Relaxed structures: Ag5SF4

Films of Ag5SF4 were cut with (100) or (110) faces. Each has the bulk's composition, and bare surfaces. Indices refer to the conventional cell of the ordered crystal (I4/m). The in-plane lattice was held at the bulk's, and all atoms relaxed.

The (100) surface of Ag5SF4 (I4/m), 7.8 Å film, relaxed in PBEsol:
20
Lattice="7.8077 0 0 0 4.8617 0 0 0 20.2281" pbc="T T F"
F 7.498 0 6.727
Ag 6.945 2.431 7.099
S 3.933 0 7.506
Ag 1.609 0 7.904
Ag 4.027 2.431 7.942
F 1.261 2.431 8.225
Ag 6.025 0 8.597
F 6.224 2.431 9.309
F 0.156 0 9.606
Ag 3.392 0 9.898
Ag 0.512 2.431 10.33
F 3.748 2.431 10.622
F 5.488 0 10.919
Ag 5.687 2.431 11.631
F 2.643 0 12.003
Ag 7.685 0 12.286
Ag 2.295 2.431 12.324
S 7.778 2.431 12.723
Ag 4.767 0 13.129
F 4.213 2.431 13.501

The (110) surface of Ag5SF4 (I4/m), 11.0 Å film, relaxed in PBEsol:
20
Lattice="6.0323 0.0005 0 -1.9595 4.4494 0 0 0 22.9369" pbc="T T F"
F 0.888 3.047 6.301
F 3.871 1.705 6.86
Ag 2.649 3.823 7.076
Ag 2.089 0.92 7.719
Ag -0.379 2.489 8.301
S 0.154 0.068 8.684
Ag 1.952 3.516 9.679
F 3.209 1.413 10.128
Ag 0.959 0.422 10.882
F 0.189 2.739 11.03
F 2.904 3.935 11.907
Ag 4.093 1.803 12.055
F 1.843 0.812 12.809
Ag 1.141 3.158 13.258
S 4.899 2.157 14.253
Ag 3.472 4.185 14.636
Ag 2.963 1.305 15.218
Ag 0.444 2.852 15.861
F 1.182 0.521 16.077
F 2.205 3.627 16.636
